Relaxed structures: ZnIn2SiO6

In ZnIn2SiO6, every Si atom was replaced by Ge or Sn. Each began in the structure of ZnIn2SiO6, and the atoms and the lattice relaxed within its symmetry.

ZnIn2SiO6 (R-3), relaxed in r2SCAN (our DFT code):
{"group": "R-3", "cell": {"a": 5.263, "c": 12.96}, "sites": [["In", "6c", 0, 0, 0.2281], ["O", "18f", 0.0361, 0.743, 0.0816], ["Si", "3a", 0, 0, 0], ["Zn", "3b", 0, 0, 0.5]]}

ZnIn2SiO6 (R-3), relaxed in PBEsol (our DFT code):
{"group": "R-3", "cell": {"a": 5.266, "c": 12.969}, "sites": [["In", "6c", 0, 0, 0.2279], ["O", "18f", 0.0364, 0.7426, 0.0818], ["Si", "3a", 0, 0, 0], ["Zn", "3b", 0, 0, 0.5]]}

ZnIn2SiO6 (R-3), relaxed in SCAN+rVV10 (VASP):
{"group": "R-3", "cell": {"a": 5.253, "c": 12.904}, "sites": [["In", "6c", 0, 0, 0.2297], ["O", "18f", 0.0372, 0.294, 0.0815], ["Si", "3a", 0, 0, 0], ["Zn", "3b", 0, 0, 0.5]]}

ZnIn2GeO6 (R-3), relaxed in r2SCAN (our DFT code):
{"group": "R-3", "cell": {"a": 5.343, "c": 13.427}, "sites": [["Ge", "3a", 0, 0, 0], ["In", "6c", 0, 0, 0.2216], ["O", "18f", 0.033, 0.3995, 0.7515], ["Zn", "3b", 0, 0, 0.5]]}

ZnIn2GeO6 (R-3), relaxed in PBEsol (our DFT code):
{"group": "R-3", "cell": {"a": 5.346, "c": 13.462}, "sites": [["Ge", "3a", 0, 0, 0], ["In", "6c", 0, 0, 0.2209], ["O", "18f", 0.0319, 0.633, 0.7518], ["Zn", "3b", 0, 0, 0.5]]}

ZnIn2GeO6 (R-3), relaxed in SCAN+rVV10 (VASP):
{"group": "R-3", "cell": {"a": 5.335, "c": 13.376}, "sites": [["Ge", "3a", 0, 0, 0], ["In", "6c", 0, 0, 0.2228], ["O", "18f", 0.0317, 0.3993, 0.7515], ["Zn", "3b", 0, 0, 0.5]]}

ZnIn2SnO6 (R-3), relaxed in r2SCAN (our DFT code):
{"group": "R-3", "cell": {"a": 5.426, "c": 14.544}, "sites": [["In", "6c", 0, 0, 0.2093], ["O", "18f", 0.0249, 0.6391, 0.7569], ["Sn", "3a", 0, 0, 0], ["Zn", "3b", 0, 0, 0.5]]}

ZnIn2SnO6 (R-3), relaxed in PBEsol (our DFT code):
{"group": "R-3", "cell": {"a": 5.425, "c": 14.585}, "sites": [["In", "6c", 0, 0, 0.2086], ["O", "18f", 0.0237, 0.6381, 0.7572], ["Sn", "3a", 0, 0, 0], ["Zn", "3b", 0, 0, 0.5]]}

ZnIn2SnO6 (R-3), relaxed in SCAN+rVV10 (VASP):
{"group": "R-3", "cell": {"a": 5.416, "c": 14.466}, "sites": [["In", "6c", 0, 0, 0.2106], ["O", "18f", 0.0234, 0.6376, 0.7568], ["Sn", "3a", 0, 0, 0], ["Zn", "3b", 0, 0, 0.5]]}

ZnIn2GeO6 (R-3), held on the lattice of ZnIn2SiO6, relaxed in r2SCAN (our DFT code):
{"group": "R-3", "cell": {"a": 5.263, "c": 12.96}, "sites": [["Ge", "3a", 0, 0, 0], ["In", "6c", 0, 0, 0.229], ["O", "18f", 0.0278, 0.6278, 0.7509], ["Zn", "3b", 0, 0, 0.5]]}

ZnIn2GeO6 (R-3), held on the lattice of ZnIn2SiO6, relaxed in PBEsol (our DFT code):
{"group": "R-3", "cell": {"a": 5.266, "c": 12.969}, "sites": [["Ge", "3a", 0, 0, 0], ["In", "6c", 0, 0, 0.2288], ["O", "18f", 0.0266, 0.3993, 0.7511], ["Zn", "3b", 0, 0, 0.5]]}

ZnIn2GeO6 (R-3), held on the lattice of ZnIn2SiO6, relaxed in SCAN+rVV10 (VASP):
{"group": "R-3", "cell": {"a": 5.253, "c": 12.902}, "sites": [["Ge", "3a", 0, 0, 0], ["In", "6c", 0, 0, 0.2306], ["O", "18f", 0.0265, 0.6268, 0.7508], ["Zn", "3b", 0, 0, 0.5]]}
